Relaxed structures: BP

In BP, one P atom in 16 was replaced by S, Ge or As. All runs used one cell of 32 atoms, in which the atoms and the lattice relaxed.

S substituting for P in BP (F-43m), 1 in 16, relaxed in r2SCAN (VASP):
{"group": "I-43m", "cell": {"a": 9.059}, "sites": [["B", "8c", 0.1269, 0.1269, 0.1269], ["B", "24g", 0.1251, 0.3748, 0.3748], ["P", "6b", 0, 0, 0.5], ["P", "24g", 0.0011, 0.2502, 0.7498], ["S", "2a", 0, 0, 0]]}

S substituting for P in BP (F-43m), 1 in 16, relaxed in PBEsol (GPAW):
{"group": "I-43m", "cell": {"a": 9.037}, "sites": [["B", "8c", 0.126, 0.126, 0.126], ["B", "24g", 0.125, 0.3747, 0.3747], ["P", "6b", 0, 0, 0.5], ["P", "24g", 0.0012, 0.2501, 0.7499], ["S", "2a", 0, 0, 0]]}

Ge substituting for P in BP (F-43m), 1 in 16, relaxed in r2SCAN (VASP):
{"group": "I-43m", "cell": {"a": 9.092}, "sites": [["B", "8c", 0.1305, 0.1305, 0.1305], ["B", "24g", 0.124, 0.124, 0.6251], ["Ge", "2a", 0, 0, 0], ["P", "6b", 0, 0, 0.5], ["P", "24g", 0.001, 0.2507, 0.2507]]}

Ge substituting for P in BP (F-43m), 1 in 16, relaxed in PBEsol (GPAW):
{"group": "I-43m", "cell": {"a": 9.074}, "sites": [["B", "8c", 0.1309, 0.1309, 0.1309], ["B", "24g", 0.1239, 0.1239, 0.6251], ["Ge", "2a", 0, 0, 0], ["P", "6b", 0, 0, 0.5], ["P", "24g", 0.0009, 0.2508, 0.2508]]}

As substituting for P in BP (F-43m), 1 in 16, relaxed in r2SCAN (VASP):
{"group": "I-43m", "cell": {"a": 9.095}, "sites": [["As", "2a", 0, 0, 0], ["B", "8c", 0.1297, 0.1297, 0.1297], ["B", "24g", 0.1243, 0.1243, 0.6249], ["P", "6b", 0, 0, 0.5], ["P", "24g", 0.0006, 0.2511, 0.2511]]}

As substituting for P in BP (F-43m), 1 in 16, relaxed in PBEsol (GPAW):
{"group": "I-43m", "cell": {"a": 9.076}, "sites": [["As", "2a", 0, 0, 0], ["B", "8c", 0.1298, 0.1298, 0.1298], ["B", "24g", 0.1243, 0.1243, 0.625], ["P", "6b", 0, 0, 0.5], ["P", "24g", 0.0005, 0.2511, 0.2511]]}
